Sc4CS2 (Cmmm)

Sc4CS2 was built from Y4CS2 (Cmmm) by replacing Y by Sc.

Method
We optimised the atoms and lattice with plane-wave r2SCAN, keeping the symmetry. For comparison we relaxed it with the hybrid HSE06 and PBEsol.

Computing times, on virtual CPUs of a shared AMD EPYC server
Method | k-points | One run
r2SCAN | 6×6×10 | 51 s on 1 CPU
PBEsol | 6×6×10 | 34 s on 1 CPU
r2SCAN+SOC | 6×6×10 | 96 s on 1 CPU
HSE06 | 5×5×8 | 54 s on 2 CPUs
HSE03 | 5×5×8 | 55 s on 2 CPUs
One run is the wall time to compute the 7-atom cell from scratch, at fixed geometry with those k-points, plus any analysis of its bands, orbitals and charges, which differs between methods.

The formation energy's elemental references include diamond-cubic C and the S8 molecule. The resistivity is only the part that phonons cause in a perfect, ordered crystal, by the Boltzmann equation with harmonic phonons and no thermal expansion. In tests, half of 74 compounds measured 1.1 to 2 times r2SCAN's value, or 1.2 to 2.1 times PBEsol's, in part from their defects. A quarter measured more, carbides often several times as much, and a few about a third less than was computed. The mean over directions is the inverse of the mean conductivity, and is near a polycrystal's value. HSE06 tends to make a metal's bands too wide and its moments too large, so a GGA is often nearer to measurement.

Structure
The crystal is orthorhombic (Cmmm). Its primitive cell in fractional coordinates:
a, b, c = 6.213, 6.213, 3.529 Å; α, β, γ = 90°, 90°, 108.86°
C 0.5 0.5 0.5
S 0 0.5 0
S 0.5 0 0
Sc 0.2848 0.2848 0
Sc 0.7152 0.7152 0
Sc 0.7244 0.2756 0.5
Sc 0.2756 0.7244 0.5

Properties
Property | Method and value
Formation energy (eV/atom) | r2SCAN gives −1.533, HSE06 gives −1.473, PBEsol gives −1.411
Volume per atom (Å³) | r2SCAN gives 18.41, HSE06 gives 18.21, PBEsol gives 17.87
Resistivity from phonons at 300 K (mean over directions), in μΩ cm | r2SCAN gives 27.9, PBEsol gives 25.9
Bulk modulus (GPa) | PBEsol gives 92

It has no band gap in r2SCAN, and the states at the Fermi level are mainly Sc d. It has none in HSE06 or HSE03 either.

Stability
At 0 K, r2SCAN finds no imaginary vibration in a supercell of 112 atoms.